Relaxed structures: IrCu

Films of IrCu were cut with (010) or (100) faces. Each has the bulk's composition, and bare surfaces. Indices refer to the conventional cell of the ordered crystal (C2/m). On the cubic axes of the simpler crystal in which Cu and Ir aren't told apart, (010) is of the type {110} and (100) is of the type {111}. The in-plane lattice was held at the bulk's, and all atoms relaxed.

IrCu (C2/m), relaxed in r2SCAN:
{"group": "C2/m", "cell": {"a": 13.606, "b": 2.694, "c": 4.529, "beta": 108.61}, "sites": [["Cu", "2c", 0, 0, 0.5], ["Cu", "4i", 0.1655, 0, 0.3585], ["Ir", "2b", 0, 0.5, 0], ["Ir", "4i", 0.1684, 0.5, 0.8557]]}

IrCu (C2/m), relaxed in PBEsol:
{"group": "C2/m", "cell": {"a": 13.579, "b": 2.678, "c": 4.509, "beta": 108.77}, "sites": [["Cu", "2c", 0, 0, 0.5], ["Cu", "4i", 0.1657, 0, 0.356], ["Ir", "2b", 0, 0.5, 0], ["Ir", "4i", 0.1682, 0.5, 0.8532]]}

The (010) surface of IrCu (C2/m), 8.0 Å film, relaxed in r2SCAN:
36
Lattice="12.8959 -0.0258 0 -0.0565 4.5285 0 0 0 19.6958" pbc="T T F"
Ir 2.06 1.382 6.639
Ir 10.78 3.121 6.639
Ir 0 0 6.721
Cu 6.448 -0.013 6.682
Cu 8.575 1.377 6.667
Cu 4.265 3.126 6.667
Ir 6.42 2.251 7.745
Ir 4.281 0.864 7.789
Cu 10.71 0.865 7.819
Cu 2.129 3.638 7.819
Ir 8.558 3.639 7.789
Cu -0.028 2.264 7.913
Ir 0 0 9.225
Cu 6.448 -0.013 9.192
Ir 2.162 1.413 9.179
Cu 8.56 1.369 9.203
Cu 4.279 3.133 9.203
Ir 10.677 3.089 9.179
Ir 4.258 0.838 10.517
Cu 10.755 0.856 10.493
Cu -0.028 2.264 10.504
Ir 6.42 2.251 10.471
Cu 2.084 3.647 10.493
Ir 8.582 3.665 10.517
Cu 6.448 -0.013 11.783
Ir 2.139 1.388 11.907
Cu 8.605 1.36 11.876
Cu 4.234 3.142 11.876
Ir 10.701 3.115 11.907
Ir 0 0 11.951
Cu 10.741 0.849 13.029
Cu -0.028 2.264 13.013
Ir 6.42 2.251 12.975
Cu 2.098 3.654 13.029
Ir 4.36 0.869 13.057
Ir 8.48 3.633 13.057

The (010) surface of IrCu (C2/m), 8.0 Å film, relaxed in PBEsol:
36
Lattice="12.8574 -0.0029 0 -0.0484 4.5086 0 0 0 19.6958" pbc="T T F"
Ir 0 0 6.73
Cu 6.429 -0.001 6.692
Ir 2.05 1.392 6.652
Cu 8.556 1.397 6.678
Cu 4.253 3.109 6.678
Ir 10.759 3.114 6.652
Ir 4.265 0.856 7.798
Cu 10.683 0.869 7.835
Ir 6.405 2.253 7.769
Cu 2.126 3.637 7.835
Ir 8.544 3.649 7.798
Cu -0.024 2.254 7.927
Ir 0 0 9.235
Cu 6.429 -0.001 9.19
Ir 2.153 1.417 9.189
Cu 8.54 1.388 9.205
Cu 4.269 3.118 9.205
Ir 10.656 3.088 9.189
Ir 4.251 0.835 10.507
Cu 10.721 0.862 10.491
Cu -0.024 2.254 10.506
Ir 6.405 2.253 10.461
Cu 2.088 3.644 10.491
Ir 8.558 3.67 10.507
Cu 6.429 -0.001 11.769
Ir 0 0 11.927
Ir 2.14 1.397 11.897
Cu 8.579 1.381 11.861
Cu 4.23 3.124 11.861
Ir 10.669 3.109 11.897
Ir 4.355 0.861 13.044
Cu 10.706 0.853 13.018
Cu -0.024 2.254 13.004
Ir 6.405 2.253 12.966
Ir 8.454 3.645 13.044
Cu 2.103 3.653 13.018

The (100) surface of IrCu (C2/m), 10.7 Å film, relaxed in r2SCAN:
10
Lattice="2.6942 0 0 0 4.5288 0 0 0 21.5963" pbc="T T F"
Cu 0 3.675 6.439
Ir 1.347 1.417 6.573
Ir 0 0.787 8.644
Cu 1.347 3.092 8.665
Ir 0 2.197 10.798
Cu 1.347 4.461 10.798
Cu 1.347 1.301 12.932
Ir 0 3.607 12.952
Ir 1.347 2.976 15.023
Cu 0 0.718 15.157

The (100) surface of IrCu (C2/m), 10.7 Å film, relaxed in PBEsol:
10
Lattice="2.6781 0 0 0 4.5088 0 0 0 21.5963" pbc="T T F"
Cu 0 3.67 6.452
Ir 1.339 1.424 6.586
Ir 0 0.769 8.654
Cu 1.339 3.062 8.667
Ir 0 2.187 10.798
Cu 1.339 4.441 10.798
Cu 1.339 1.312 12.93
Ir 0 3.605 12.942
Ir 1.339 2.95 15.01
Cu 0 0.704 15.144
